Tetragonal YSc2Al2N5 from first principles

YSc2Al2N5 was built from YSc2In2N5 (I4/mmm; itself made from ScN by substitution) by replacing In by Al.

Method
Structure relaxed by r2SCAN in our DFT code. Relaxed separately: the hybrid HSE06 (our DFT code) and PBEsol (our DFT code).

Computing times, on virtual CPUs of a shared AMD EPYC server
Method | k-points | One run
r2SCAN (our DFT code) | 9×9×9 | 50 s on 1 CPU
r2SCAN (VASP) | 9×9×9 | not given
PBEsol (our DFT code) | 9×9×9 | 40 s on 1 CPU
LAK (VASP) | 9×9×9 | not given
HSE06 (our DFT code) | 9×9×9 | 45 s on 8 CPUs
One run is the wall time to compute the 10-atom cell from scratch, at fixed geometry with those k-points, plus any analysis of its bands, orbitals and charges, which differs between methods.

A machine-learned potential finds that this structure, once disturbed, distorts and gains at least 56 meV per atom.

Structure
The crystal is tetragonal, I4/mmm (No. 139), with a = 3.177 Å, c = 22.081 Å. Its sites are N 4e (0, 0, 0.1044), 4e (0, 0, 0.3034), 2b (0, 0, 1/2); Sc 4e (0, 0, 0.1991); Y 2a (0, 0, 0); Al 4e (0, 0, 0.3951). Y has 6 N at 2.25 to 2.31 Å; Sc has 6 N at 2.09 to 2.30 Å; Al has 6 N at 2.02 to 2.32 Å.

Stability
At 0 K, PBEsol finds it unstable, with imaginary vibration at the zone centre (down to 223i cm⁻¹).

Properties
Band gap (eV): r2SCAN gives 0.36, HSE06 gives 1.11, PBEsol gives 0.00
Formation energy (eV/atom): r2SCAN gives −1.558, HSE06 gives −1.457, PBEsol gives −1.474
Volume per atom (Å³): r2SCAN gives 11.15, HSE06 gives 11.05, PBEsol gives 10.99
Harmonic-mean electron mass (m_e): r2SCAN gives 0.304, HSE06 gives 0.310
Harmonic-mean hole mass (m_e): r2SCAN gives 0.36, HSE06 gives 0.35
Highest TO phonon at Γ (cm⁻¹): PBEsol gives 750

In r2SCAN the gap is nearly direct; the valence edge is mainly N p; the conduction edge is mainly Sc d.